Crystal record: Ir4Ni2Pd2Ge3Si5 (Pm)

Ir4Ni2Pd2Ge3Si5 was derived from Co4Ni4Ge3Si5 (Pm; itself made from NiSi by substitution) by replacing Co by Ir, then replacing 50% of the Ni by Pd in an ordered pattern.

The DFT code relaxed the cell in PBEsol, with the DFT code's soft PAW datasets, plane waves to 420 eV, Gaussian smearing of 0.1 eV. A copy was also relaxed with the machine-learned potential PET-OMat-S.

Computing times, on virtual CPUs of a shared Intel Xeon (Granite Rapids) server
Method | k-points | One run
PBEsol | 6×10×3 | 4.2 min on 2 CPUs
r2SCAN | 6×10×3 | 2.2 min on 4 CPUs
PET-OMat-S | n/a | under 1 s on 1 CPU
One run is the wall time to compute the 16-atom cell from scratch, at fixed geometry with those k-points, plus any analysis of its bands, orbitals and charges, which differs between methods.

The density of states is a broadened average over interpolated bands, and can be 20% or more from the value at the Fermi level itself. The properties listed below are for a state with no moment on Ni.

Property | Method and value
Formation energy (eV/atom) | PBEsol gives −0.572, PET-OMat-S gives −0.507
Volume per atom (Å³) | PBEsol gives 14.15, PET-OMat-S gives 14.65
Bulk modulus (GPa) | PET-OMat-S gives 166
Density of states within 0.4 eV of E_F (states/eV per atom) | PBEsol gives 0.31

It has no band gap in PBEsol.

At 0 K, PET-OMat-S finds it unstable, with imaginary vibration in a supercell of 32 atoms (down to 37i cm⁻¹). Its PBEsol energy of mixing from Ir4Ni4Ge3Si5 and Ir4Pd4Ge3Si5 in the Pm structure is +9 meV/atom.

The crystal is monoclinic, Pm (No. 6), with a = 6.046 Å, b = 3.419 Å, c = 10.951 Å, β = 90.4°. Its sites are Si 1b (0.422, 1/2, 0.9044), 1a (0.926, 0, 0.8356), 1b (0.064, 1/2, 0.6642), 1a (0.569, 0, 0.0905), 1b (0.075, 1/2, 0.1598); Ir 1a (0.305, 0, 0.7517), 1b (0.694, 1/2, 0.2393), 1a (0.300, 0, 0.2503), 1a (0.200, 0, 0.9995); Ni 1b (0.703, 1/2, 0.7528), 1b (0.808, 1/2, 0.5039); Pd 1b (0.803, 1/2, 0.9906), 1a (0.181, 0, 0.5083); Ge 1a (0.600, 0, 0.5999), 1b (0.433, 1/2, 0.4088), 1a (0.918, 0, 0.3404).